Co3Ga2Zn2 (R-3m)

Co3Ga2Zn2 was built from Co3Ga2Al2 (R-3m) by replacing Al by Zn.

We optimised the atoms and lattice with plane-wave r2SCAN in VASP, keeping the symmetry. For comparison we relaxed it with PBEsol (VASP) and the machine-learned potential PET-OMat-S.

Computing times, on virtual CPUs of a shared Intel Xeon server
Method | k-points | One run
r2SCAN (VASP) | 11×11×11 | not given
r2SCAN (GPAW) | 11×11×11 | 14 min on 8 CPUs
PBEsol (VASP) | 11×11×11 | not given
PET-OMat-S | n/a | under 1 s on 1 CPU
One run is the wall time to compute the 7-atom cell from scratch, at fixed geometry with those k-points, plus any analysis of its bands, orbitals and charges, which differs between methods.

The properties listed below are for a state with no moment on Co. The density of states is a broadened average over interpolated bands, and can be 20% or more from the value at the Fermi level itself. A review of the runs doubts the density of states, as the average over energy may be far from the value at the Fermi level itself, and can even change the other way.

data_Co3Ga2Zn2
_symmetry_space_group_name_H-M 'R-3m'
_symmetry_Int_Tables_number 166
_cell_length_a 4.025
_cell_length_b 4.025
_cell_length_c 19.055
_cell_angle_alpha 90
_cell_angle_beta 90
_cell_angle_gamma 120
loop_
_atom_site_label
_atom_site_fract_x
_atom_site_fract_y
_atom_site_fract_z
Zn1 0 0 0.3801
Co1 0 0 0
Co2 0 0 0.252
Ga1 0 0 0.1268

At 0 K, PET-OMat-S finds no imaginary vibration in a supercell of 56 atoms.

Method | Formation energy (eV/atom) | Volume per atom (Å³) | Bulk modulus (GPa) | Density of states at E_F (states/eV per atom)
r2SCAN | 0.000 | 12.73 | n/a | 0.77
PBEsol | −0.122 | 12.61 | n/a | 0.80
PET-OMat-S | −0.090 | 13.25 | 132 | n/a

It has no band gap in r2SCAN, and the states at the Fermi level are mainly Co d.